Relaxed structures from a DFT study of Hf on B's site in BN (F-43m)

They can include metastable forms and reference structures, such as a clean host or a free molecule. Learned potentials proposed many of the starting structures, and made any amorphous part.

A periodic cell (B63HfN64, atomic moments summing to 0.7 μB), relaxed in r2SCAN:
128
Lattice="-7.2194 0 7.2194 0 7.2194 7.2194 -7.2194 7.2194 0" pbc="T T T"
B -1.804 3.607 1.806
N -2.704 2.702 2.702
N -4.509 4.51 2.702
N -6.312 6.323 2.703
N -8.109 8.118 2.712
B -7.22 3.62 3.598
B -3.607 3.608 3.607
B -9.024 5.415 3.614
B -5.409 5.413 3.609
B -7.213 7.218 3.615
B -9.022 9.023 3.614
N -4.509 2.703 4.508
N -6.312 4.512 4.509
N -2.705 4.51 4.507
N -8.118 6.317 4.51
N -4.51 6.315 4.507
N -9.922 8.122 4.509
N -6.31 8.125 4.511
N -8.118 9.926 4.509
B -9.031 3.63 5.402
B -5.407 3.609 5.409
B -10.82 5.415 5.41
B -7.214 5.416 5.412
B -3.61 5.412 5.409
B -9.02 7.221 5.413
B -5.411 7.219 5.412
B -10.819 9.023 5.411
B -7.216 9.025 5.414
B -9.021 10.824 5.412
N -6.321 2.696 6.32
N -8.119 4.513 6.311
N -4.51 4.511 6.31
N -9.921 6.317 6.313
N -6.314 6.317 6.312
N -2.707 6.32 6.309
N -11.719 8.119 6.32
N -8.117 8.122 6.313
N -4.512 8.124 6.309
N -9.922 9.927 6.312
N -6.312 9.928 6.31
N -8.119 11.72 6.312
Hf -7.217 0.193 7.23
B -7.215 3.612 7.217
B -9.02 5.416 7.218
B -5.411 5.416 7.215
B -10.818 7.219 7.22
B -7.216 7.22 7.216
B -3.614 7.217 7.213
B -9.019 9.025 7.217
B -5.413 9.025 7.216
B -10.816 10.84 7.22
B -7.217 10.825 7.216
B -9.047 12.588 7.238
B -12.547 9.084 7.253
N -8.11 2.695 8.109
N -9.922 4.51 8.118
N -6.312 4.513 8.118
N -11.726 6.322 8.12
N -8.118 6.317 8.117
N -4.511 6.317 8.117
N -9.92 8.125 8.121
N -6.315 8.123 8.116
N -2.714 8.118 8.108
N -8.121 9.927 8.119
N -4.51 9.927 8.117
N -11.679 9.975 8.124
N -9.949 11.711 8.117
N -6.315 11.721 8.116
N -8.273 13.347 8.266
N -13.277 8.351 8.367
B -10.822 5.412 9.024
B -7.218 5.416 9.021
B -3.613 5.414 9.026
B -9.021 7.219 9.021
B -5.413 7.221 9.02
B -10.805 9.037 9.033
B -7.216 9.025 9.02
B -3.614 9.023 9.022
B -9.024 10.828 9.024
B -5.412 10.824 9.021
B -12.619 10.851 9.033
B -7.24 12.588 9.046
B -9.049 14.401 9.048
B -12.557 7.248 9.093
B -14.398 9.084 9.106
N -8.12 4.511 9.92
N -9.923 6.314 9.921
N -6.314 6.317 9.92
N -8.122 8.125 9.918
N -4.51 8.123 9.92
N -9.922 9.937 9.922
N -6.314 9.927 9.92
N -11.726 11.74 9.925
N -8.117 11.711 9.948
N -9.95 13.54 9.949
N -11.681 8.128 9.969
N -13.528 9.974 9.97
B -9.023 5.412 10.822
B -5.408 5.415 10.821
B -10.824 7.224 10.828
B -7.22 7.218 10.819
B -12.62 9.037 10.848
B -9.031 9.036 10.807
B -5.411 9.023 10.82
B -14.432 10.84 10.837
B -10.825 10.838 10.827
B -10.826 14.436 10.827
N -8.122 6.32 11.722
N -9.966 8.128 11.684
N -6.322 8.119 11.718
N -11.729 9.937 11.729
N -8.124 9.973 11.681
N -13.534 11.713 11.703
N -9.925 11.74 11.726
N -11.703 13.539 11.702
B -9.089 7.246 12.561
B -10.845 9.036 12.621
B -7.254 9.081 12.55
B -12.628 10.829 12.629
B -14.414 12.59 12.606
B -12.605 14.402 12.603
N -8.36 8.339 13.285
N -13.39 13.356 13.383
N -9.969 9.972 13.527
N -11.704 11.713 13.534
B -9.102 9.08 14.397
B -10.835 10.839 14.432
B -12.607 12.59 14.412

A periodic cell (B139HfN140, charge +1), relaxed in r2SCAN:
280
Lattice="0 -10.829 -7.2194 10.829 7.2194 0 7.2194 0 10.829" pbc="T T T"
N 2.756 -8.076 -6.31
N 1.099 -9.731 -6.119
N 9.735 -4.702 -6.127
B 3.636 -9.014 -5.399
B 1.819 -7.194 -5.403
B 5.416 -7.22 -5.41
B 7.196 -5.426 -5.401
B 8.956 -3.633 -5.347
B 10.853 -1.734 -5.344
N 2.753 -9.921 -4.462
N 0.908 -8.073 -4.465
N 4.522 -8.118 -4.502
N 2.717 -6.307 -4.508
N 6.311 -6.322 -4.502
N 4.517 -4.51 -4.512
N 8.077 -4.516 -4.465
N 6.317 -2.705 -4.512
N 9.927 -2.708 -4.507
B 1.815 -9.01 -3.582
B 3.614 -7.215 -3.604
B 7.218 -7.224 -3.601
B 1.808 -5.414 -3.609
B 5.412 -5.414 -3.604
B 9.011 -5.426 -3.582
B 3.617 -3.612 -3.614
B 7.198 -3.608 -3.587
B 10.825 -3.609 -3.597
B 9.016 -1.796 -3.6
B 10.829 0.025 -3.585
N 2.711 -8.112 -2.696
N 6.319 -8.123 -2.701
N 4.513 -6.316 -2.705
N 8.118 -6.322 -2.695
N 2.716 -4.519 -2.711
N 6.308 -4.509 -2.697
N 9.923 -4.513 -2.701
N 4.524 -2.712 -2.712
N 8.118 -2.703 -2.701
N 11.728 -2.703 -2.706
N 6.317 -0.902 -2.707
N 9.922 -0.896 -2.702
N 8.118 0.901 -2.706
N 11.731 0.918 -2.693
B 3.609 -9.021 -1.803
B 5.416 -7.214 -1.807
B 3.615 -5.417 -1.803
B 7.216 -5.409 -1.802
B 10.829 -5.416 -1.8
B 1.818 -3.634 -1.815
B 5.416 -3.613 -1.798
B 9.021 -3.606 -1.799
B 12.628 -3.61 -1.807
B 3.636 -1.818 -1.815
B 7.218 -1.802 -1.799
B 10.824 -1.8 -1.8
B 5.418 0 -1.805
B 9.019 0.002 -1.799
B 12.632 0.008 -1.797
B 7.217 1.801 -1.805
B 10.826 1.809 -1.798
N 1.094 -1.097 -1.094
N 4.507 -8.113 -0.908
N 8.125 -8.122 -0.901
N 2.706 -6.312 -0.9
N 6.32 -6.308 -0.91
N 9.927 -6.318 -0.901
N 4.521 -4.521 -0.898
N 8.122 -4.51 -0.901
N 11.729 -4.512 -0.903
N 2.753 -2.753 -0.906
N 6.317 -2.707 -0.899
N 9.925 -2.704 -0.901
N 13.523 -2.705 -0.914
N 4.517 -0.906 -0.902
N 8.119 -0.901 -0.898
N 11.726 -0.897 -0.902
N 6.315 0.9 -0.901
N 9.922 0.905 -0.899
N 8.116 2.702 -0.902
N 11.732 2.708 -0.899
N 9.927 4.506 -0.899
B 5.403 -9.011 -0.023
B 3.605 -7.212 -0.001
B 7.221 -7.198 -0.02
B 5.42 -5.413 -0.002
B 9.028 -5.41 0
B 12.63 -5.416 -0.001
B 3.631 -3.631 0.003
B 7.221 -3.608 0.003
B 10.828 -3.607 0
B 14.414 -3.609 -0.024
B 1.872 -1.874 -0.022
B 5.419 -1.808 0.005
B 9.023 -1.803 0.003
B 12.624 -1.801 -0.005
B 3.622 -0.004 0.002
B 7.218 -0.001 0.004
B 10.823 0.003 0.002
B 5.412 1.799 0.001
B 9.018 1.8 0.002
B 12.632 1.805 0.005
B 7.194 3.585 0.002
B 10.826 3.598 0.004
B 8.954 5.346 0.025
Hf 10.829 7.215 0.004
N 6.312 -8.076 0.858
N 4.506 -6.305 0.899
N 8.126 -6.312 0.9
N 11.73 -6.317 0.9
N 2.707 -4.513 0.907
N 6.319 -4.512 0.904
N 9.928 -4.509 0.901
N 13.531 -4.513 0.897
N 4.517 -2.711 0.908
N 8.122 -2.707 0.904
N 11.73 -2.704 0.9
N 15.294 -2.7 0.855
N 2.711 -0.902 0.903
N 6.317 -0.904 0.907
N 9.925 -0.901 0.905
N 13.524 -0.893 0.896
N 4.512 0.899 0.908
N 8.118 0.901 0.907
N 11.726 0.906 0.904
N 6.304 2.693 0.906
N 9.92 2.704 0.908
N 8.074 4.465 0.909
N 11.727 4.509 0.904
B 7.196 -8.957 1.736
B 16.174 -3.587 1.735
B 5.403 -7.193 1.793
B 9.033 -7.211 1.798
B 7.223 -5.41 1.803
B 10.831 -5.41 1.8
B 5.419 -3.611 1.81
B 9.026 -3.608 1.805
B 12.629 -3.608 1.8
B 3.619 -1.813 1.815
B 7.222 -1.806 1.808
B 10.827 -1.804 1.805
B 14.412 -1.79 1.79
B 5.418 -0.005 1.811
B 9.023 -0.002 1.807
B 12.624 0.007 1.804
B 7.213 1.795 1.81
B 10.825 1.802 1.81
B 14.433 1.81 1.808
B 9.009 3.583 1.82
B 12.636 3.602 1.814
B 1.874 0.024 1.877
B 10.802 5.347 1.875
N 6.122 -9.733 2.512
N 8.121 -8.119 2.709
N 6.316 -6.312 2.705
N 9.933 -6.313 2.704
N 4.511 -4.512 2.709
N 8.125 -4.512 2.707
N 11.734 -4.51 2.704
N 15.335 -4.509 2.708
N 6.321 -2.71 2.71
N 9.928 -2.707 2.707
N 13.532 -2.703 2.702
N 4.516 -0.907 2.715
N 8.123 -0.904 2.71
N 11.73 -0.9 2.706
N 15.295 -0.855 2.699
N 6.316 0.897 2.714
N 9.925 0.901 2.711
N 13.522 0.915 2.708
N 8.114 2.695 2.717
N 11.727 2.707 2.713
N 13.536 4.51 2.711
N 11.727 6.319 2.714
N 9.919 4.467 2.755
B 9.095 -8.956 3.635
B 7.221 -7.207 3.607
B 10.855 -7.196 3.61
B 5.413 -5.411 3.611
B 9.03 -5.411 3.606
B 12.638 -5.409 3.608
B 7.222 -3.611 3.61
B 10.832 -3.609 3.605
B 14.428 -3.606 3.607
B 5.419 -1.811 3.613
B 9.026 -1.806 3.609
B 12.631 -1.801 3.607
B 16.175 -1.735 3.584
B 3.634 -0.001 3.636
B 7.22 -0.006 3.613
B 10.829 0 3.611
B 14.416 0.025 3.607
B 5.422 1.803 3.619
B 9.022 1.796 3.618
B 12.628 1.808 3.612
B 10.825 3.587 3.636
B 14.44 3.606 3.614
B 12.639 5.407 3.621
N 8.126 -6.317 4.51
N 11.747 -6.305 4.513
N 6.317 -4.514 4.511
N 9.932 -4.513 4.508
N 13.538 -4.51 4.514
N 4.512 -2.711 4.512
N 8.125 -2.711 4.512
N 11.735 -2.708 4.508
N 15.338 -2.707 4.508
N 6.319 -0.907 4.516
N 9.929 -0.905 4.512
N 13.536 -0.898 4.508
N 17.149 -0.897 4.509
N 4.525 0.902 4.528
N 8.122 0.897 4.516
N 11.731 0.902 4.513
N 15.338 0.908 4.514
N 9.926 2.693 4.526
N 13.535 2.707 4.514
N 11.732 4.509 4.519
N 13.538 6.314 4.517
B 7.219 -5.418 5.41
B 10.837 -5.408 5.414
B 5.413 -3.613 5.412
B 9.028 -3.616 5.406
B 12.634 -3.606 5.414
B 7.221 -1.811 5.411
B 10.836 -1.807 5.406
B 14.432 -1.797 5.418
B 5.42 -0.004 5.42
B 9.028 -0.004 5.413
B 12.638 0.001 5.409
B 16.237 0.009 5.421
B 7.223 1.803 5.416
B 10.83 1.799 5.42
B 14.437 1.808 5.417
B 9.026 3.604 5.421
B 12.635 3.608 5.419
B 14.439 5.408 5.416
N 8.124 -4.526 6.304
N 6.316 -2.713 6.313
N 9.935 -2.715 6.306
N 8.126 -0.909 6.315
N 11.745 -0.903 6.304
N 15.339 -0.901 6.317
N 6.32 0.903 6.319
N 9.931 0.897 6.318
N 13.536 0.903 6.316
N 17.143 0.906 6.32
N 11.732 2.705 6.318
N 15.34 2.708 6.318
N 13.536 4.51 6.319
N 15.338 6.313 6.315
B 7.22 -3.635 7.196
B 9.039 -1.821 7.194
B 12.639 -1.803 7.215
B 7.223 -0.003 7.209
B 10.854 -0.005 7.198
B 14.435 0.003 7.221
B 9.032 1.807 7.214
B 12.637 1.806 7.219
B 16.238 1.805 7.22
B 10.832 3.61 7.217
B 14.436 3.607 7.218
B 16.238 5.406 7.211
N 8.128 -2.756 8.076
N 6.32 -0.902 8.117
N 9.974 -0.911 8.077
N 8.121 0.897 8.12
N 11.736 0.903 8.12
N 9.928 2.706 8.121
N 13.537 2.707 8.121
N 17.142 2.704 8.12
N 15.34 4.511 8.121
B 7.243 -1.876 8.956
B 9.094 -0.027 8.958
B 10.838 1.81 9.019
B 12.634 3.61 9.019
B 16.235 3.6 9.019
B 14.429 5.408 9.017
N 9.932 0.898 9.931
N 11.735 2.709 9.925
N 13.533 4.51 9.924

A periodic cell (B63HfN64, charge -3, net moment 2 μB), relaxed in HSE06:
128
Lattice="-7.2194 0 7.2194 0 7.2194 7.2194 -7.2194 7.2194 0" pbc="T T T"
B -1.806 3.609 1.808
B -3.611 5.41 1.809
B -5.385 7.244 1.863
B -7.2 9.045 1.862
N -2.71 2.7 2.708
N -4.516 4.506 2.709
N -6.318 6.318 2.722
N -8.117 8.118 2.726
B -3.612 3.604 3.613
B -5.422 5.413 3.616
B -1.809 5.408 3.615
B -7.222 7.219 3.619
B -3.614 7.223 3.609
B -9.021 9.012 3.619
B -5.409 9.03 3.62
B -7.216 10.827 3.611
N -4.518 2.699 4.517
N -6.319 4.51 4.513
N -2.712 4.505 4.515
N -8.123 6.313 4.515
N -4.516 6.313 4.513
N -9.927 8.118 4.513
N -6.314 8.123 4.515
N -8.124 9.922 4.514
B -5.418 3.611 5.422
B -7.222 5.409 5.415
B -3.618 5.411 5.423
B -9.026 7.218 5.415
B -5.414 7.22 5.415
B -1.876 7.249 5.375
B -10.824 9.015 5.421
B -7.219 9.022 5.414
B -3.623 9.032 5.41
B -9.025 10.82 5.423
B -7.194 12.563 5.385
N -6.331 2.713 6.325
N -8.127 4.514 6.317
N -4.516 4.509 6.316
N -9.923 6.311 6.317
N -6.319 6.315 6.317
N -2.727 6.319 6.316
N -11.718 8.107 6.326
N -8.122 8.119 6.318
N -4.518 8.123 6.313
N -9.927 9.921 6.317
N -6.314 9.921 6.314
N -8.121 11.707 6.317
Hf -7.127 0.132 7.087
B -7.228 3.614 7.229
B -9.028 5.409 7.223
B -5.414 5.407 7.223
B -10.822 7.212 7.227
B -7.22 7.218 7.221
B -3.62 7.22 7.224
B -9.028 9.022 7.222
B -5.415 9.021 7.221
B -1.868 9.053 7.204
B -10.821 10.837 7.225
B -7.219 10.82 7.223
B -9.033 12.615 7.246
B -5.388 12.57 7.201
B -12.58 9.067 7.271
N -8.123 2.71 8.121
N -9.929 4.509 8.126
N -6.319 4.512 8.125
N -11.729 6.314 8.123
N -8.123 6.314 8.122
N -4.518 6.313 8.122
N -9.924 8.119 8.126
N -6.32 8.118 8.121
N -2.729 8.118 8.116
N -8.124 9.92 8.123
N -4.516 9.922 8.123
N -11.687 9.969 8.125
N -9.95 11.709 8.117
N -6.318 11.708 8.12
N -8.263 13.372 8.262
N -13.316 8.337 8.371
B -7.223 5.407 9.029
B -9.029 7.216 9.029
B -5.414 7.218 9.028
B -10.817 9.031 9.035
B -7.221 9.021 9.028
B -3.619 9.011 9.024
B -12.625 10.842 9.036
B -9.026 10.833 9.025
B -5.422 10.819 9.026
B -10.828 12.63 9.026
B -7.241 12.621 9.029
B -9.015 14.422 9.017
N -8.127 4.51 9.927
N -9.928 6.311 9.926
N -6.32 6.312 9.924
N -8.127 8.119 9.924
N -4.516 8.117 9.928
N -9.925 9.932 9.922
N -6.319 9.921 9.928
N -11.727 11.735 9.923
N -8.12 11.711 9.947
N -9.945 13.536 9.945
N -11.692 8.122 9.964
N -13.536 9.966 9.967
B -7.226 7.212 10.83
B -9.037 9.03 10.814
B -5.418 9.015 10.83
B -10.828 10.834 10.828
B -7.227 10.842 10.82
B -12.629 12.621 10.818
B -9.025 12.632 10.827
B -10.818 14.431 10.822
N -8.127 6.314 11.732
N -9.972 8.124 11.682
N -6.33 8.109 11.731
N -11.731 9.929 11.729
N -8.13 9.973 11.681
N -13.536 11.692 11.687
N -9.926 11.734 11.725
N -11.692 13.529 11.691
B -7.277 9.086 12.572
B -12.627 10.822 12.63
B -9.039 10.845 12.63
B -10.817 12.62 12.632
B -12.583 14.384 12.594
N -8.395 8.357 13.301
N -13.326 13.27 13.33
N -9.973 9.974 13.537
N -11.689 11.691 13.538
B -10.831 10.831 14.435

A periodic cell (B63HfN64, charge -2, net moment 1 μB), relaxed in HSE06:
128
Lattice="-7.2194 0 7.2194 0 7.2194 7.2194 -7.2194 7.2194 0" pbc="T T T"
B -1.804 3.599 1.806
B -7.192 9.07 1.891
N -2.706 2.698 2.703
N -4.511 4.508 2.702
N -6.31 6.324 2.714
N -8.11 8.121 2.732
B -3.608 3.601 3.606
B -9.021 5.421 3.607
B -5.413 5.418 3.61
B -7.216 7.216 3.619
B -9.018 9.018 3.619
N -4.511 2.697 4.505
N -6.312 4.508 4.509
N -2.708 4.506 4.506
N -8.118 6.314 4.514
N -4.511 6.312 4.508
N -9.921 8.12 4.51
N -6.309 8.124 4.515
N -8.119 9.926 4.512
B -5.409 3.595 5.41
B -10.823 5.417 5.41
B -7.215 5.412 5.41
B -3.612 5.416 5.413
B -9.022 7.217 5.411
B -5.41 7.216 5.41
B -10.816 9.02 5.412
B -7.215 9.027 5.413
B -9.02 10.821 5.416
B -7.197 12.596 5.401
N -6.322 2.693 6.318
N -8.119 4.509 6.312
N -4.513 4.508 6.309
N -9.917 6.314 6.314
N -6.315 6.315 6.314
N -2.719 6.321 6.307
N -11.702 8.118 6.319
N -8.117 8.121 6.314
N -4.516 8.124 6.307
N -9.92 9.926 6.312
N -6.312 9.927 6.311
N -8.12 11.713 6.31
Hf -7.175 0.273 7.207
B -7.221 3.599 7.221
B -9.021 5.411 7.219
B -5.409 5.412 7.216
B -10.815 7.214 7.221
B -7.217 7.217 7.217
B -3.619 7.215 7.216
B -9.02 9.03 7.219
B -5.412 9.027 7.216
B -12.529 9.09 7.249
B -1.882 9.063 7.192
B -10.813 10.84 7.219
B -7.217 10.826 7.216
B -9.03 12.609 7.236
B -5.405 12.601 7.2
N -8.115 2.695 8.116
N -9.923 4.507 8.12
N -6.314 4.508 8.118
N -11.719 6.323 8.122
N -8.119 6.314 8.117
N -4.516 6.313 8.117
N -9.917 8.124 8.122
N -6.317 8.12 8.115
N -2.734 8.12 8.109
N -8.12 9.926 8.118
N -4.514 9.925 8.117
N -11.67 9.981 8.126
N -9.946 11.715 8.114
N -6.315 11.714 8.117
N -8.253 13.357 8.239
N -13.25 8.383 8.393
B -10.824 5.416 9.022
B -7.219 5.41 9.023
B -3.607 5.42 9.024
B -9.025 7.215 9.022
B -5.412 7.216 9.022
B -10.807 9.04 9.036
B -7.219 9.027 9.021
B -3.619 9.016 9.02
B -12.617 10.844 9.037
B -9.021 10.834 9.021
B -5.418 10.822 9.019
B -7.236 12.615 9.022
B -9.013 14.413 9.01
B -12.572 7.24 9.085
N -8.122 4.508 9.921
N -9.923 6.312 9.921
N -6.316 6.313 9.917
N -8.125 8.123 9.915
N -4.513 8.12 9.919
N -9.919 9.938 9.921
N -6.316 9.926 9.918
N -11.724 11.742 9.925
N -8.115 11.718 9.942
N -9.943 13.543 9.943
N -11.678 8.126 9.974
N -13.528 9.976 9.978
B -9.023 5.415 10.825
B -5.408 5.418 10.824
B -10.826 7.218 10.828
B -7.222 7.212 10.817
B -12.617 9.038 10.846
B -9.032 9.037 10.809
B -5.413 9.02 10.815
B -14.432 10.838 10.84
B -10.825 10.836 10.828
B -7.223 10.842 10.812
B -10.823 14.433 10.824
N -8.126 6.318 11.717
N -9.968 8.123 11.679
N -6.326 8.118 11.703
N -11.728 9.937 11.732
N -8.125 9.976 11.674
N -13.536 11.712 11.701
N -9.924 11.74 11.725
N -11.704 13.541 11.703
B -7.26 9.077 12.543
B -9.085 7.238 12.576
B -10.84 9.036 12.622
B -12.628 10.833 12.631
B -9.033 10.843 12.622
B -12.629 14.397 12.627
N -8.388 8.358 13.273
N -13.394 13.334 13.388
N -9.974 9.976 13.531
N -11.702 11.713 13.536
B -10.838 10.839 14.432

A periodic cell (B63HfN64, net moment 1 μB), relaxed in HSE06:
128
Lattice="-7.2194 0 7.2194 0 7.2194 7.2194 -7.2194 7.2194 0" pbc="T T T"
B -1.805 3.607 1.806
N -2.704 2.703 2.702
N -4.509 4.511 2.703
N -6.312 6.325 2.705
N -8.11 8.118 2.714
B -3.607 0 3.608
B -7.218 3.62 3.598
B -3.607 3.608 3.607
B -9.024 5.416 3.615
B -5.409 5.413 3.609
B -7.213 7.219 3.615
B -9.022 9.023 3.613
N -4.509 2.704 4.507
N -6.311 4.512 4.509
N -2.705 4.51 4.506
N -8.117 6.317 4.512
N -4.51 6.315 4.508
N -9.921 8.123 4.51
N -6.311 8.124 4.513
N -8.12 9.927 4.51
B -9.03 3.629 5.402
B -5.407 3.608 5.408
B -10.819 5.416 5.409
B -7.214 5.414 5.413
B -3.609 5.412 5.409
B -9.019 7.221 5.413
B -5.412 7.218 5.412
B -10.82 9.024 5.411
B -7.216 9.026 5.414
B -9.021 10.826 5.413
N -6.32 2.697 6.319
N -8.118 4.512 6.313
N -4.511 4.512 6.309
N -9.919 6.317 6.314
N -6.315 6.317 6.313
N -2.709 6.322 6.309
N -11.717 8.119 6.319
N -8.117 8.123 6.314
N -4.513 8.124 6.309
N -9.921 9.927 6.311
N -6.313 9.927 6.312
N -8.118 11.722 6.313
Hf -7.215 0.188 7.232
B -10.835 3.619 7.215
B -7.215 3.608 7.217
B -3.597 3.62 7.218
B -9.02 5.414 7.219
B -5.412 5.414 7.215
B -10.818 7.219 7.219
B -7.216 7.22 7.217
B -3.615 7.217 7.213
B -9.019 9.027 7.217
B -5.413 9.025 7.217
B -7.217 10.826 7.216
B -9.05 12.588 7.239
B -12.546 9.084 7.253
N -8.111 2.695 8.11
N -9.922 4.511 8.12
N -6.314 4.512 8.117
N -11.724 6.324 8.119
N -8.118 6.317 8.117
N -4.513 6.316 8.115
N -9.919 8.125 8.12
N -6.315 8.122 8.116
N -2.716 8.118 8.108
N -8.119 9.927 8.118
N -4.511 9.926 8.118
N -11.679 9.976 8.123
N -9.951 11.71 8.117
N -6.315 11.722 8.115
N -8.279 13.348 8.272
N -13.276 8.352 8.368
B -5.401 3.631 9.032
B -10.824 5.413 9.023
B -7.218 5.414 9.021
B -3.615 5.415 9.025
B -9.021 7.219 9.021
B -5.413 7.221 9.02
B -10.805 9.037 9.032
B -7.216 9.026 9.02
B -3.613 9.023 9.022
B -9.023 10.829 9.024
B -5.413 10.826 9.021
B -7.241 12.588 9.048
B -12.556 7.249 9.094
B -14.397 9.083 9.106
B -9.053 14.401 9.052
N -8.121 4.511 9.92
N -9.922 6.314 9.92
N -6.316 6.316 9.918
N -8.122 8.124 9.918
N -4.511 8.123 9.92
N -9.921 9.936 9.921
N -6.313 9.927 9.92
N -11.727 11.74 9.925
N -8.117 11.711 9.949
N -11.68 8.128 9.97
N -13.528 9.975 9.971
N -9.953 13.539 9.952
B -9.023 5.412 10.823
B -5.408 5.416 10.82
B -10.825 7.221 10.827
B -7.22 7.218 10.818
B -12.62 9.036 10.848
B -9.03 9.036 10.808
B -5.411 9.023 10.82
B -14.434 10.839 10.836
B -10.826 10.838 10.827
N -8.122 6.321 11.72
N -9.968 8.127 11.682
N -6.321 8.119 11.715
N -11.729 9.936 11.73
N -8.123 9.973 11.68
N -13.534 11.711 11.7
N -9.925 11.739 11.727
N -11.701 13.539 11.7
B -7.255 9.08 12.549
B -9.09 7.247 12.56
B -10.845 9.035 12.622
B -12.629 10.829 12.63
B -14.412 12.589 12.603
B -12.601 14.402 12.6
N -8.36 8.339 13.284
N -13.383 13.355 13.377
N -9.969 9.973 13.528
N -11.702 11.712 13.533
B -9.102 9.079 14.396
B -12.605 12.59 14.411

A periodic cell (B63HfN64, net moment 1 μB), relaxed in DD-RSH-CAM:
128
Lattice="-7.2194 0 7.2194 0 7.2194 7.2194 -7.2194 7.2194 0" pbc="T T T"
B -1.809 3.602 1.808
B -3.607 5.407 1.806
N -2.708 2.697 2.704
N -4.513 4.506 2.704
N -6.316 6.319 2.707
N -8.114 8.112 2.716
B -3.611 3.603 3.609
B -5.413 5.408 3.612
B -1.808 5.407 3.605
B -7.218 7.213 3.618
B -3.61 7.218 3.61
B -9.026 9.018 3.616
B -5.404 9.031 3.631
B -7.217 10.833 3.619
N -4.514 2.698 4.51
N -6.316 4.506 4.51
N -2.709 4.505 4.509
N -8.122 6.311 4.513
N -4.514 6.31 4.51
N -9.926 8.117 4.511
N -6.314 8.119 4.514
N -8.123 9.922 4.511
B -5.412 3.603 5.411
B -7.218 5.409 5.415
B -3.614 5.407 5.412
B -9.024 7.216 5.416
B -5.416 7.213 5.415
B -10.824 9.017 5.413
B -7.22 9.02 5.416
B -3.63 9.03 5.404
B -9.025 10.82 5.415
B -5.413 10.823 5.412
N -6.325 2.691 6.322
N -8.123 4.506 6.314
N -4.514 4.506 6.312
N -9.924 6.311 6.316
N -6.318 6.311 6.315
N -2.712 6.316 6.312
N -11.722 8.112 6.322
N -8.121 8.117 6.316
N -4.517 8.119 6.311
N -9.926 9.922 6.314
N -6.317 9.922 6.313
N -8.122 11.717 6.316
Hf -7.219 0.181 7.235
B -7.219 3.604 7.219
B -9.024 5.409 7.221
B -5.416 5.409 7.217
B -10.822 7.214 7.222
B -7.22 7.215 7.219
B -3.619 7.212 7.215
B -9.023 9.021 7.219
B -5.417 9.02 7.219
B -10.82 10.834 7.222
B -7.221 10.821 7.218
B -3.62 10.833 7.215
B -9.054 12.583 7.244
B -12.55 9.08 7.258
N -8.114 2.689 8.111
N -9.926 4.505 8.121
N -6.317 4.506 8.12
N -11.728 6.318 8.121
N -8.122 6.311 8.119
N -4.517 6.311 8.119
N -9.923 8.12 8.123
N -6.319 8.117 8.118
N -2.719 8.112 8.111
N -8.124 9.922 8.12
N -4.515 9.921 8.119
N -11.683 9.97 8.125
N -9.955 11.704 8.119
N -6.32 11.717 8.117
N -8.284 13.344 8.276
N -13.281 8.346 8.37
B -7.222 5.409 9.023
B -3.619 5.409 9.028
B -9.024 7.213 9.023
B -5.417 7.215 9.022
B -10.809 9.031 9.035
B -7.221 9.021 9.022
B -3.618 9.017 9.024
B -12.623 10.844 9.035
B -9.028 10.823 9.027
B -5.417 10.82 9.023
B -12.56 7.247 9.097
B -14.399 9.079 9.109
B -7.248 12.582 9.051
B -9.059 14.392 9.055
N -8.124 4.505 9.922
N -9.927 6.31 9.923
N -6.319 6.311 9.921
N -8.126 8.12 9.92
N -4.515 8.117 9.923
N -9.925 9.93 9.923
N -6.318 9.922 9.922
N -11.731 11.734 9.927
N -11.684 8.122 9.972
N -13.532 9.969 9.973
N -8.121 11.705 9.952
N -9.957 13.534 9.954
B -5.412 5.409 10.822
B -7.224 7.213 10.82
B -9.035 9.03 10.81
B -5.415 9.018 10.822
B -10.829 10.832 10.829
B -7.224 10.834 10.82
B -9.029 12.628 10.836
B -10.83 14.431 10.829
N -8.126 6.316 11.723
N -9.972 8.121 11.685
N -6.325 8.113 11.718
N -11.733 9.931 11.732
N -8.127 9.968 11.683
N -13.538 11.705 11.702
N -9.928 11.733 11.729
N -11.705 13.534 11.701
B -9.095 7.244 12.562
B -7.261 9.076 12.551
B -9.035 10.843 12.623
B -14.414 12.583 12.604
B -10.823 12.628 12.63
B -12.604 14.392 12.6
N -8.364 8.334 13.287
N -13.385 13.349 13.376
N -9.973 9.967 13.53
N -11.706 11.706 13.536
B -9.107 9.075 14.396
B -12.608 12.583 14.41
